Relaxed structures: Mg4Au2Zn

One point defect at a time was put into Mg4Au2Zn: Au-on-Mg antisite (11-fold site); Mg vacancy (13-fold site); Au vacancy. The perfect cell has 28 atoms. Its lattice was held, and the atoms relaxed.

Mg4Au2Zn (R-3m), relaxed in r2SCAN (our DFT code):
{"group": "R-3m", "cell": {"a": 4.574, "c": 21.997}, "sites": [["Au", "6c", 0, 0, 0.253], ["Mg", "6c", 0, 0, 0.1286], ["Mg", "6c", 0, 0, 0.3808], ["Zn", "3a", 0, 0, 0]]}

Mg4Au2Zn (R-3m), relaxed in PBEsol (our DFT code):
{"group": "R-3m", "cell": {"a": 4.566, "c": 21.901}, "sites": [["Au", "6c", 0, 0, 0.2538], ["Mg", "6c", 0, 0, 0.1289], ["Mg", "6c", 0, 0, 0.3817], ["Zn", "3a", 0, 0, 0]]}

Mg4Au2Zn (R-3m), relaxed in N12 (VASP):
{"group": "R-3m", "cell": {"a": 4.599, "c": 21.392}, "sites": [["Au", "6c", 0, 0, 0.2589], ["Mg", "6c", 0, 0, 0.1311], ["Mg", "6c", 0, 0, 0.3894], ["Zn", "3a", 0, 0, 0]]}

Mg4Au2Zn (R-3m), relaxed in r2SCAN+D3(BJ) (our DFT code):
{"group": "R-3m", "cell": {"a": 4.541, "c": 21.792}, "sites": [["Au", "6c", 0, 0, 0.2533], ["Mg", "6c", 0, 0, 0.1288], ["Mg", "6c", 0, 0, 0.3814], ["Zn", "3a", 0, 0, 0]]}

A neutral Au-on-Mg antisite (11-fold site) in Mg4Au2Zn (R-3m), 28-atom cell, relaxed in r2SCAN (our DFT code):
{"group": "R3m", "cell": {"a": 9.148, "c": 21.997}, "sites": [["Au", "3a", 0, 0, 0.2444], ["Au", "3a", 0, 0, 0.6229], ["Au", "3a", 0, 0, 0.7548], ["Au", "9b", 0.1674, 0.3348, 0.0882], ["Au", "9b", 0.1742, 0.3484, 0.5796], ["Mg", "3a", 0, 0, 0.1115], ["Mg", "3a", 0, 0, 0.3707], ["Mg", "3a", 0, 0, 0.8775], ["Mg", "9b", 0.0007, 0.5004, 0.1202], ["Mg", "9b", 0.0044, 0.5022, 0.6301], ["Mg", "9b", 0.0206, 0.5103, 0.3685], ["Mg", "9b", 0.171, 0.342, 0.2199], ["Zn", "3a", 0, 0, 0.4998], ["Zn", "9b", 0.1726, 0.3452, 0.8329]]}

A neutral Au-on-Mg antisite (11-fold site) in Mg4Au2Zn (R-3m), 28-atom cell, relaxed in PBEsol (our DFT code):
{"group": "R3m", "cell": {"a": 9.132, "c": 21.901}, "sites": [["Au", "3a", 0, 0, 0.2429], ["Au", "3a", 0, 0, 0.6225], ["Au", "3a", 0, 0, 0.7541], ["Au", "9b", 0.1677, 0.3353, 0.0896], ["Au", "9b", 0.174, 0.348, 0.5789], ["Mg", "3a", 0, 0, 0.109], ["Mg", "3a", 0, 0, 0.37], ["Mg", "3a", 0, 0, 0.8772], ["Mg", "9b", 0.0054, 0.5027, 0.6307], ["Mg", "9b", 0.0213, 0.5106, 0.3682], ["Mg", "9b", 0.1668, 0.3336, 0.4529], ["Mg", "9b", 0.1714, 0.3427, 0.2216], ["Zn", "3a", 0, 0, 0.4992], ["Zn", "9b", 0.174, 0.348, 0.8332]]}

A neutral Au-on-Mg antisite (11-fold site) in Mg4Au2Zn (R-3m), 28-atom cell, relaxed in N12 (VASP):
{"group": "R3m", "cell": {"a": 9.199, "c": 21.392}, "sites": [["Au", "3a", 0, 0, 0.2357], ["Au", "3a", 0, 0, 0.6232], ["Au", "3a", 0, 0, 0.7575], ["Au", "9b", 0.1669, 0.3337, 0.0971], ["Au", "9b", 0.1742, 0.3485, 0.5737], ["Mg", "3a", 0, 0, 0.0897], ["Mg", "3a", 0, 0, 0.3661], ["Mg", "3a", 0, 0, 0.8808], ["Mg", "9b", 0.0002, 0.5001, 0.1121], ["Mg", "9b", 0.0131, 0.5066, 0.6344], ["Mg", "9b", 0.0286, 0.5143, 0.3656], ["Mg", "9b", 0.171, 0.3419, 0.2336], ["Zn", "3a", 0, 0, 0.4983], ["Zn", "9b", 0.1783, 0.3566, 0.8331]]}

A neutral Au-on-Mg antisite (11-fold site) in Mg4Au2Zn (R-3m), 28-atom cell, relaxed in r2SCAN+D3(BJ) (our DFT code):
{"group": "R3m", "cell": {"a": 9.083, "c": 21.792}, "sites": [["Au", "3a", 0, 0, 0.2441], ["Au", "3a", 0, 0, 0.6237], ["Au", "3a", 0, 0, 0.7551], ["Au", "9b", 0.1673, 0.3347, 0.0885], ["Au", "9b", 0.1741, 0.3481, 0.5792], ["Mg", "3a", 0, 0, 0.1108], ["Mg", "3a", 0, 0, 0.3704], ["Mg", "3a", 0, 0, 0.878], ["Mg", "9b", 0.0007, 0.5004, 0.1196], ["Mg", "9b", 0.0041, 0.502, 0.6303], ["Mg", "9b", 0.0198, 0.5099, 0.3685], ["Mg", "9b", 0.1709, 0.3418, 0.2205], ["Zn", "3a", 0, 0, 0.4998], ["Zn", "9b", 0.1726, 0.3452, 0.8329]]}

A neutral Mg vacancy (13-fold site) in Mg4Au2Zn (R-3m), 28-atom cell, relaxed in r2SCAN (our DFT code):
{"group": "R3m", "cell": {"a": 9.148, "c": 21.997}, "sites": [["Au", "3a", 0, 0, 0.2487], ["Au", "3a", 0, 0, 0.7528], ["Au", "9b", 0.0006, 0.5003, 0.7502], ["Au", "9b", 0.1675, 0.3349, 0.5778], ["Mg", "3a", 0, 0, 0.1217], ["Mg", "3a", 0, 0, 0.3705], ["Mg", "3a", 0, 0, 0.6273], ["Mg", "9b", 0.0014, 0.5007, 0.3729], ["Mg", "9b", 0.0037, 0.5019, 0.6285], ["Mg", "9b", 0.0068, 0.5034, 0.8765], ["Mg", "9b", 0.0083, 0.5042, 0.1144], ["Zn", "3a", 0, 0, 0.4995], ["Zn", "9b", 0.1062, 0.5531, 0.5122]]}

A neutral Mg vacancy (13-fold site) in Mg4Au2Zn (R-3m), 28-atom cell, relaxed in PBEsol (our DFT code):
{"group": "R3m", "cell": {"a": 9.132, "c": 21.901}, "sites": [["Au", "3a", 0, 0, 0.2488], ["Au", "3a", 0, 0, 0.7527], ["Au", "9b", 0.0005, 0.5002, 0.7507], ["Au", "9b", 0.1675, 0.3349, 0.5773], ["Mg", "3a", 0, 0, 0.122], ["Mg", "3a", 0, 0, 0.3705], ["Mg", "3a", 0, 0, 0.6275], ["Mg", "9b", 0.0008, 0.5004, 0.3726], ["Mg", "9b", 0.0035, 0.5018, 0.6286], ["Mg", "9b", 0.0073, 0.5036, 0.877], ["Mg", "9b", 0.0079, 0.504, 0.1135], ["Zn", "3a", 0, 0, 0.4999], ["Zn", "9b", 0.1099, 0.555, 0.5126]]}

A neutral Mg vacancy (13-fold site) in Mg4Au2Zn (R-3m), 28-atom cell, relaxed in N12 (VASP):
{"group": "R3m", "cell": {"a": 9.199, "c": 21.392}, "sites": [["Au", "3a", 0, 0, 0.2449], ["Au", "3a", 0, 0, 0.7614], ["Au", "9b", 0.1667, 0.3334, 0.0915], ["Au", "9b", 0.1746, 0.3492, 0.5729], ["Mg", "3a", 0, 0, 0.1174], ["Mg", "3a", 0, 0, 0.3685], ["Mg", "3a", 0, 0, 0.6309], ["Mg", "9b", 0.0005, 0.5002, 0.8882], ["Mg", "9b", 0.0033, 0.5016, 0.1074], ["Mg", "9b", 0.0102, 0.5051, 0.6313], ["Mg", "9b", 0.1668, 0.3336, 0.7036], ["Zn", "3a", 0, 0, 0.498], ["Zn", "9b", 0.046, 0.523, 0.5041]]}

A neutral Mg vacancy (13-fold site) in Mg4Au2Zn (R-3m), 28-atom cell, relaxed in r2SCAN+D3(BJ) (our DFT code):
{"group": "R3m", "cell": {"a": 9.083, "c": 21.792}, "sites": [["Au", "3a", 0, 0, 0.2546], ["Au", "3a", 0, 0, 0.749], ["Au", "9b", 0.0009, 0.5005, 0.2511], ["Au", "9b", 0.1681, 0.3362, 0.0775], ["Mg", "3a", 0, 0, 0.128], ["Mg", "3a", 0, 0, 0.6221], ["Mg", "3a", 0, 0, 0.8706], ["Mg", "9b", 0.0011, 0.5005, 0.8727], ["Mg", "9b", 0.0063, 0.5032, 0.3778], ["Mg", "9b", 0.0067, 0.5033, 0.1288], ["Mg", "9b", 0.0076, 0.5038, 0.6143], ["Zn", "3a", 0, 0, 0.9995], ["Zn", "9b", 0.0848, 0.5424, 0.0093]]}

A neutral Au vacancy in Mg4Au2Zn (R-3m), 28-atom cell, relaxed in r2SCAN (our DFT code):
{"group": "R3m", "cell": {"a": 9.148, "c": 21.997}, "sites": [["Au", "3a", 0, 0, 0.246], ["Au", "9b", 0.1673, 0.3345, 0.5806], ["Au", "9b", 0.1684, 0.3367, 0.0867], ["Mg", "3a", 0, 0, 0.1208], ["Mg", "3a", 0, 0, 0.3713], ["Mg", "3a", 0, 0, 0.6287], ["Mg", "3a", 0, 0, 0.8786], ["Mg", "9b", 0.1679, 0.3358, 0.2144], ["Mg", "9b", 0.1689, 0.3377, 0.9618], ["Mg", "9b", 0.172, 0.3441, 0.4524], ["Mg", "9b", 0.1746, 0.3491, 0.7045], ["Zn", "3a", 0, 0, 0.4975], ["Zn", "9b", 0.1692, 0.3383, 0.8342]]}

A neutral Au vacancy in Mg4Au2Zn (R-3m), 28-atom cell, relaxed in PBEsol (our DFT code):
{"group": "R3m", "cell": {"a": 9.132, "c": 21.901}, "sites": [["Au", "3a", 0, 0, 0.2452], ["Au", "9b", 0.1674, 0.3348, 0.5797], ["Au", "9b", 0.1687, 0.3374, 0.0878], ["Mg", "3a", 0, 0, 0.1196], ["Mg", "3a", 0, 0, 0.3709], ["Mg", "3a", 0, 0, 0.63], ["Mg", "3a", 0, 0, 0.8787], ["Mg", "9b", 0.1681, 0.3362, 0.2155], ["Mg", "9b", 0.1686, 0.3372, 0.9622], ["Mg", "9b", 0.1736, 0.3472, 0.4511], ["Mg", "9b", 0.1746, 0.3492, 0.7042], ["Zn", "3a", 0, 0, 0.4972], ["Zn", "9b", 0.17, 0.34, 0.8344]]}

A neutral Au vacancy in Mg4Au2Zn (R-3m), 28-atom cell, relaxed in N12 (VASP):
{"group": "R3m", "cell": {"a": 9.199, "c": 21.392}, "sites": [["Au", "3a", 0, 0, 0.2414], ["Au", "9b", 0.1687, 0.3375, 0.5729], ["Au", "9b", 0.1695, 0.339, 0.0941], ["Mg", "3a", 0, 0, 0.1132], ["Mg", "3a", 0, 0, 0.3702], ["Mg", "3a", 0, 0, 0.6366], ["Mg", "3a", 0, 0, 0.8787], ["Mg", "9b", 0.1677, 0.3354, 0.9646], ["Mg", "9b", 0.1682, 0.3363, 0.226], ["Mg", "9b", 0.1773, 0.3545, 0.7012], ["Mg", "9b", 0.1787, 0.3574, 0.442], ["Zn", "3a", 0, 0, 0.4988], ["Zn", "9b", 0.1732, 0.3463, 0.8348]]}

A neutral Au vacancy in Mg4Au2Zn (R-3m), 28-atom cell, relaxed in r2SCAN+D3(BJ) (our DFT code):
{"group": "R3m", "cell": {"a": 9.083, "c": 21.792}, "sites": [["Au", "3a", 0, 0, 0.2456], ["Au", "9b", 0.1674, 0.3348, 0.58], ["Au", "9b", 0.1686, 0.3372, 0.0872], ["Mg", "3a", 0, 0, 0.1196], ["Mg", "3a", 0, 0, 0.3711], ["Mg", "3a", 0, 0, 0.6303], ["Mg", "3a", 0, 0, 0.8781], ["Mg", "9b", 0.168, 0.3361, 0.2153], ["Mg", "9b", 0.1684, 0.3368, 0.9621], ["Mg", "9b", 0.1736, 0.3471, 0.7044], ["Mg", "9b", 0.1736, 0.3472, 0.4512], ["Zn", "3a", 0, 0, 0.4976], ["Zn", "9b", 0.1697, 0.3394, 0.8344]]}
